Relaxed structures: HfAlC2

In HfAlC2, every Hf atom was replaced by Zr or Nb. Each began in the structure of HfAlC2, and the atoms and the lattice relaxed within its symmetry.

HfAlC2 (P4/mmm), relaxed in PBE (GPAW):
{"group": "P4/mmm", "cell": {"a": 3.216, "c": 4.492}, "sites": [["Al", "1d", 0.5, 0.5, 0.5], ["C", "1b", 0, 0, 0.5], ["C", "1c", 0.5, 0.5, 0], ["Hf", "1a", 0, 0, 0]]}

HfAlC2 (P4/mmm), relaxed in TPSS (VASP):
{"group": "P4/mmm", "cell": {"a": 3.206, "c": 4.474}, "sites": [["Al", "1d", 0.5, 0.5, 0.5], ["C", "1b", 0, 0, 0.5], ["C", "1c", 0.5, 0.5, 0], ["Hf", "1a", 0, 0, 0]]}

ZrAlC2 (P4/mmm), relaxed in TPSS (VASP):
{"group": "P4/mmm", "cell": {"a": 3.246, "c": 4.468}, "sites": [["Al", "1d", 0.5, 0.5, 0.5], ["C", "1b", 0, 0, 0.5], ["C", "1c", 0.5, 0.5, 0], ["Zr", "1a", 0, 0, 0]]}

NbAlC2 (P4/mmm), relaxed in PBE (GPAW):
{"group": "P4/mmm", "cell": {"a": 3.099, "c": 4.411}, "sites": [["Al", "1d", 0.5, 0.5, 0.5], ["C", "1b", 0, 0, 0.5], ["C", "1c", 0.5, 0.5, 0], ["Nb", "1a", 0, 0, 0]]}

NbAlC2 (P4/mmm), relaxed in TPSS (VASP):
{"group": "P4/mmm", "cell": {"a": 3.1, "c": 4.411}, "sites": [["Al", "1d", 0.5, 0.5, 0.5], ["C", "1b", 0, 0, 0.5], ["C", "1c", 0.5, 0.5, 0], ["Nb", "1a", 0, 0, 0]]}

NbAlC2 (P4/mmm), held on the lattice of HfAlC2, relaxed in PBEsol (Quantum ESPRESSO):
{"group": "P4/mmm", "cell": {"a": 3.186, "c": 4.437}, "sites": [["Al", "1d", 0.5, 0.5, 0.5], ["C", "1b", 0, 0, 0.5], ["C", "1c", 0.5, 0.5, 0], ["Nb", "1a", 0, 0, 0]]}

NbAlC2 (P4/mmm), held on the lattice of HfAlC2, relaxed in PBE (GPAW):
{"group": "P4/mmm", "cell": {"a": 3.216, "c": 4.493}, "sites": [["Al", "1d", 0.5, 0.5, 0.5], ["C", "1b", 0, 0, 0.5], ["C", "1c", 0.5, 0.5, 0], ["Nb", "1a", 0, 0, 0]]}

NbAlC2 (P4/mmm), held on the lattice of HfAlC2, relaxed in TPSS (VASP):
{"group": "P4/mmm", "cell": {"a": 3.206, "c": 4.474}, "sites": [["Al", "1d", 0.5, 0.5, 0.5], ["C", "1b", 0, 0, 0.5], ["C", "1c", 0.5, 0.5, 0], ["Nb", "1a", 0, 0, 0]]}
